Relaxed structures: CaCu2Si2

In CaCu2Si2, every Ca atom was replaced by La or Lu. Each began in the structure of CaCu2Si2, and the atoms and the lattice relaxed within its symmetry.

CaCu2Si2 (I4/mmm), relaxed in rev-vdW-DF2 (VASP):
{"group": "I4/mmm", "cell": {"a": 4.046, "c": 9.854}, "sites": [["Ca", "2a", 0, 0, 0], ["Cu", "4d", 0, 0.5, 0.25], ["Si", "4e", 0, 0, 0.3802]]}

LaCu2Si2 (I4/mmm), relaxed in rev-vdW-DF2 (VASP):
{"group": "I4/mmm", "cell": {"a": 4.142, "c": 9.921}, "sites": [["Cu", "4d", 0, 0.5, 0.25], ["La", "2a", 0, 0, 0], ["Si", "4e", 0, 0, 0.3778]]}

LuCu2Si2 (I4/mmm), relaxed in rev-vdW-DF2 (VASP):
{"group": "I4/mmm", "cell": {"a": 3.896, "c": 9.984}, "sites": [["Cu", "4d", 0, 0.5, 0.25], ["Lu", "2a", 0, 0, 0], ["Si", "4e", 0, 0, 0.3843]]}

LuCu2Si2 (I4/mmm), held on the lattice of CaCu2Si2, relaxed in rev-vdW-DF2 (VASP):
{"group": "I4/mmm", "cell": {"a": 4.045, "c": 9.855}, "sites": [["Cu", "4d", 0, 0.5, 0.25], ["Lu", "2a", 0, 0, 0], ["Si", "4e", 0, 0, 0.3815]]}

LuCu2Si2 (I4/mmm), held on the lattice of CaCu2Si2, relaxed in r2SCAN (our DFT code):
{"group": "I4/mmm", "cell": {"a": 4.038, "c": 9.839}, "sites": [["Cu", "4d", 0, 0.5, 0.25], ["Lu", "2a", 0, 0, 0], ["Si", "4e", 0, 0, 0.3812]]}
